Trigonal HgSnNAs from first principles

HgSnNAs was built from CdSnNAs (R3m; itself made from InAs by substitution) by replacing Cd by Hg.

The geometry is from PBEsol (VASP, 520 eV cutoff) under symmetry constraints. Single-point runs followed with LAK (VASP). Values from the machine-learned potential PET-OMAD-S follow a separate relaxation.

Computing times, on virtual CPUs of a shared server
Method | k-points | One run
PBEsol (VASP) | 12×12×12 | 2.9 min on 1 CPU
LAK (VASP) | 12×12×12 | 5.6 min on 2 CPUs
PET-OMAD-S | n/a | under 1 s on 1 CPU
One run is the wall time to compute the 4-atom cell from scratch, at fixed geometry with those k-points, plus any analysis of its bands, orbitals and charges, which differs between methods.

A machine-learned potential finds that this structure, once disturbed, distorts and gains at least 234 meV per atom. The density of states is a broadened average over interpolated bands, and can be 20% or more from the value at the Fermi level itself. The Fermi velocity is from interpolated bands, which at times puts it 10 to 20% too low.

The crystal is trigonal (R3m). Its primitive cell in JSON:
{"lattice_angstrom": [[-3.7525, 0.0, 0.0], [1.8763, -3.2498, 0.0], [1.8763, 1.0833, 6.9863]], "species": ["N", "As", "Hg", "Sn"], "fractional": [[0.9954, 0.4977, 0.4931], [0.0186, 0.0093, 0.028], [0.2118, 0.6059, 0.8177], [0.2741, 0.1371, 0.4112]]}

At 0 K, PET-OMAD-S finds it unstable against strain. In PBEsol it is unstable against its elements.

Method | Formation energy (eV/atom) | Volume per atom (Å³) | Density of states at E_F (states/eV per atom) | Mean Fermi velocity (10⁵ m/s)
PBEsol | 0.441 | 21.30 | 0.52 | 3.6
PET-OMAD-S | 0.429 | 21.20 | n/a | n/a
LAK | n/a | n/a | 0.45 | 3.9

It has no band gap in PBEsol.